Crystal record: HgTl2Te4 (I-4)

HgTl2Te4 was built from HgIn2Te4 (I-4) by replacing In by Tl.

Structure relaxed by r2SCAN in the program VASP. Also run on that structure: AM05 (Quantum ESPRESSO). Relaxed separately: PBEsol (GPAW) and the machine-learned potential PET-OMAD-S.

Computing times, on virtual CPUs of a shared Intel Xeon server
Method | k-points | One run
r2SCAN (VASP) | 8×8×8 | not given
r2SCAN (GPAW) | 8×8×8 | 8.2 min on 8 CPUs
PBEsol (GPAW) | 8×8×8 | 2.1 min on 8 CPUs
AM05 (Quantum ESPRESSO) | 8×8×8 | not given
LAK (VASP) | 8×8×8 | not given
PET-OMAD-S | n/a | under 1 s on 1 CPU
One run is the wall time to compute the 7-atom cell from scratch, at fixed geometry with those k-points, plus any analysis of its bands, orbitals and charges, which differs between methods.

Spin-orbit coupling is left out of the properties listed below, though the crystal holds Hg, Te and Tl.

The crystal is tetragonal (I-4). Its primitive cell in POSCAR format:
HgTl2Te4
1.0
-3.1813 3.1813 6.4116
3.1813 -3.1813 6.4116
3.1813 3.1813 -6.4116
Tl Te Hg
2 4 1
Direct
0.25 0.75 0.5
0.5 0.5 0
0.8596 0.3552 0.9401
0.4151 0.9194 0.0599
0.0806 0.1404 0.4956
0.6448 0.5849 0.5044
0 0 0

Tl has 4 Te at 2.88 to 2.90 Å; Hg has 4 Te at 2.85 Å.

Band gap (eV): r2SCAN gives 0.16, PBEsol gives 0.00, AM05 gives 0.00
Formation energy (eV/atom): r2SCAN gives −0.163, PBEsol gives −0.088, PET-OMAD-S gives −0.069
Volume per atom (Å³): r2SCAN gives 37.08, PBEsol gives 34.64, PET-OMAD-S gives 34.82
Bulk modulus (GPa): PET-OMAD-S gives 25

The r2SCAN gap is so narrow that the bands may be crossed or inverted.

At 0 K, PET-OMAD-S finds no imaginary vibration in a supercell of 56 atoms.